Relaxed structures: GeSe2O6

In GeSe2O6, every Se atom was replaced by S or Te. Each began in the structure of GeSe2O6, and the atoms and the lattice relaxed within its symmetry.

GeS2O6 (P21/c), relaxed in PBE (VASP):
{"group": "P2_1/c", "cell": {"a": 4.955, "b": 6.826, "c": 8.787, "beta": 123.88}, "sites": [["Ge", "2a", 0, 0, 0], ["O", "4e", 0.2029, 0.5989, 0.7446], ["O", "4e", 0.2747, 0.67, 0.4703], ["O", "4e", 0.3103, 0.2111, 0.0918], ["S", "4e", 0.3135, 0.6842, 0.3048]]}

GeTe2O6 (P21/c), relaxed in r2SCAN (VASP):
{"group": "P2_1/c", "cell": {"a": 5.246, "b": 7.112, "c": 8.934, "beta": 124.47}, "sites": [["Ge", "2a", 0, 0, 0], ["O", "4e", 0.1867, 0.5873, 0.7393], ["O", "4e", 0.274, 0.2088, 0.0879], ["O", "4e", 0.2903, 0.6478, 0.4897], ["Te", "4e", 0.3006, 0.6564, 0.2804]]}

GeTe2O6 (P21/c), relaxed in PBE (VASP):
{"group": "P2_1/c", "cell": {"a": 5.319, "b": 7.125, "c": 9.118, "beta": 124.45}, "sites": [["Ge", "2a", 0, 0, 0], ["O", "4e", 0.1862, 0.5829, 0.7398], ["O", "4e", 0.2709, 0.2131, 0.0837], ["O", "4e", 0.2923, 0.6513, 0.4933], ["Te", "4e", 0.3044, 0.6584, 0.2856]]}

GeS2O6 (P21/c), held on the lattice of GeSe2O6, relaxed in r2SCAN (VASP):
{"group": "P2_1/c", "cell": {"a": 5.077, "b": 6.859, "c": 8.837, "beta": 124.09}, "sites": [["Ge", "2a", 0, 0, 0], ["O", "4e", 0.2102, 0.6093, 0.7363], ["O", "4e", 0.248, 0.6672, 0.4532], ["O", "4e", 0.3218, 0.1983, 0.0897], ["S", "4e", 0.3108, 0.676, 0.2998]]}

GeS2O6 (P21/c), held on the lattice of GeSe2O6, relaxed in PBE (VASP):
{"group": "P2_1/c", "cell": {"a": 5.142, "b": 6.983, "c": 8.995, "beta": 124.09}, "sites": [["Ge", "2a", 0, 0, 0], ["O", "4e", 0.2069, 0.6122, 0.7353], ["O", "4e", 0.2476, 0.6673, 0.4522], ["O", "4e", 0.326, 0.1975, 0.0933], ["S", "4e", 0.3072, 0.6743, 0.2983]]}
